Relaxed structures: IrCo3Al4

In IrCo3Al4, every Ir atom was replaced by Ru, Rh or Pt. Each began in the structure of IrCo3Al4, and the atoms and the lattice relaxed within its symmetry.

IrCo3Al4 (P4/mmm), relaxed in LDA (GPAW):
{"group": "P4/mmm", "cell": {"a": 2.857, "c": 11.331}, "sites": [["Al", "2h", 0.5, 0.5, 0.1213], ["Al", "2h", 0.5, 0.5, 0.3631], ["Co", "1a", 0, 0, 0], ["Co", "2g", 0, 0, 0.2431], ["Ir", "1b", 0, 0, 0.5]]}

IrCo3Al4 (P4/mmm), relaxed in mBEEF (VASP):
{"group": "P4/mmm", "cell": {"a": 2.864, "c": 11.385}, "sites": [["Al", "2h", 0.5, 0.5, 0.1219], ["Al", "2h", 0.5, 0.5, 0.3652], ["Co", "1a", 0, 0, 0], ["Co", "2g", 0, 0, 0.2439], ["Ir", "1b", 0, 0, 0.5]]}

IrCo3Al4 (P4/mmm), relaxed in HSE06 (our DFT code):
{"group": "P4/mmm", "cell": {"a": 2.866, "c": 11.401}, "sites": [["Al", "2h", 0.5, 0.5, 0.1213], ["Al", "2h", 0.5, 0.5, 0.3642], ["Co", "1a", 0, 0, 0], ["Co", "2g", 0, 0, 0.2436], ["Ir", "1b", 0, 0, 0.5]]}

IrCo3Al4 (P4/mmm), relaxed in vdW-DF2 (SIESTA):
{"group": "P4/mmm", "cell": {"a": 2.972, "c": 11.774}, "sites": [["Al", "2h", 0.5, 0.5, 0.1214], ["Al", "2h", 0.5, 0.5, 0.3632], ["Co", "1a", 0, 0, 0], ["Co", "2g", 0, 0, 0.2432], ["Ir", "1b", 0, 0, 0.5]]}

RuCo3Al4 (P4/mmm), relaxed in LDA (GPAW):
{"group": "P4/mmm", "cell": {"a": 2.846, "c": 11.372}, "sites": [["Al", "2h", 0.5, 0.5, 0.1223], ["Al", "2h", 0.5, 0.5, 0.3668], ["Co", "1a", 0, 0, 0], ["Co", "2g", 0, 0, 0.2426], ["Ru", "1b", 0, 0, 0.5]]}

RuCo3Al4 (P4/mmm), relaxed in mBEEF (VASP):
{"group": "P4/mmm", "cell": {"a": 2.862, "c": 11.41}, "sites": [["Al", "2h", 0.5, 0.5, 0.123], ["Al", "2h", 0.5, 0.5, 0.3696], ["Co", "1a", 0, 0, 0], ["Co", "2g", 0, 0, 0.2433], ["Ru", "1b", 0, 0, 0.5]]}

RuCo3Al4 (P4/mmm), relaxed in HSE06 (our DFT code):
{"group": "P4/mmm", "cell": {"a": 2.864, "c": 11.396}, "sites": [["Al", "2h", 0.5, 0.5, 0.1233], ["Al", "2h", 0.5, 0.5, 0.3706], ["Co", "1a", 0, 0, 0], ["Co", "2g", 0, 0, 0.2431], ["Ru", "1b", 0, 0, 0.5]]}

RuCo3Al4 (P4/mmm), relaxed in vdW-DF2 (SIESTA):
{"group": "P4/mmm", "cell": {"a": 2.964, "c": 11.788}, "sites": [["Al", "2h", 0.5, 0.5, 0.1225], ["Al", "2h", 0.5, 0.5, 0.3676], ["Co", "1a", 0, 0, 0], ["Co", "2g", 0, 0, 0.2429], ["Ru", "1b", 0, 0, 0.5]]}

RhCo3Al4 (P4/mmm), relaxed in LDA (GPAW):
{"group": "P4/mmm", "cell": {"a": 2.848, "c": 11.336}, "sites": [["Al", "2h", 0.5, 0.5, 0.1216], ["Al", "2h", 0.5, 0.5, 0.3642], ["Co", "1a", 0, 0, 0], ["Co", "2g", 0, 0, 0.2439], ["Rh", "1b", 0, 0, 0.5]]}

RhCo3Al4 (P4/mmm), relaxed in mBEEF (VASP):
{"group": "P4/mmm", "cell": {"a": 2.857, "c": 11.393}, "sites": [["Al", "2h", 0.5, 0.5, 0.1221], ["Al", "2h", 0.5, 0.5, 0.3659], ["Co", "1a", 0, 0, 0], ["Co", "2g", 0, 0, 0.2442], ["Rh", "1b", 0, 0, 0.5]]}

RhCo3Al4 (P4/mmm), relaxed in HSE06 (our DFT code):
{"group": "P4/mmm", "cell": {"a": 2.856, "c": 11.396}, "sites": [["Al", "2h", 0.5, 0.5, 0.1219], ["Al", "2h", 0.5, 0.5, 0.3657], ["Co", "1a", 0, 0, 0], ["Co", "2g", 0, 0, 0.2443], ["Rh", "1b", 0, 0, 0.5]]}

RhCo3Al4 (P4/mmm), relaxed in vdW-DF2 (SIESTA):
{"group": "P4/mmm", "cell": {"a": 2.963, "c": 11.785}, "sites": [["Al", "2h", 0.5, 0.5, 0.1216], ["Al", "2h", 0.5, 0.5, 0.3641], ["Co", "1a", 0, 0, 0], ["Co", "2g", 0, 0, 0.2438], ["Rh", "1b", 0, 0, 0.5]]}

PtCo3Al4 (P4/mmm), relaxed in mBEEF (VASP):
{"group": "P4/mmm", "cell": {"a": 2.788, "c": 12.188}, "sites": [["Al", "2h", 0.5, 0.5, 0.1175], ["Al", "2h", 0.5, 0.5, 0.3546], ["Co", "1a", 0, 0, 0], ["Co", "2g", 0, 0, 0.2352], ["Pt", "1b", 0, 0, 0.5]]}

PtCo3Al4 (P4/mmm), relaxed in HSE06 (our DFT code):
{"group": "P4/mmm", "cell": {"a": 2.792, "c": 12.247}, "sites": [["Al", "2h", 0.5, 0.5, 0.1167], ["Al", "2h", 0.5, 0.5, 0.3515], ["Co", "1a", 0, 0, 0], ["Co", "2g", 0, 0, 0.2333], ["Pt", "1b", 0, 0, 0.5]]}

PtCo3Al4 (P4/mmm), relaxed in vdW-DF2 (SIESTA):
{"group": "P4/mmm", "cell": {"a": 2.893, "c": 12.688}, "sites": [["Al", "2h", 0.5, 0.5, 0.1167], ["Al", "2h", 0.5, 0.5, 0.3514], ["Co", "1a", 0, 0, 0], ["Co", "2g", 0, 0, 0.2347], ["Pt", "1b", 0, 0, 0.5]]}
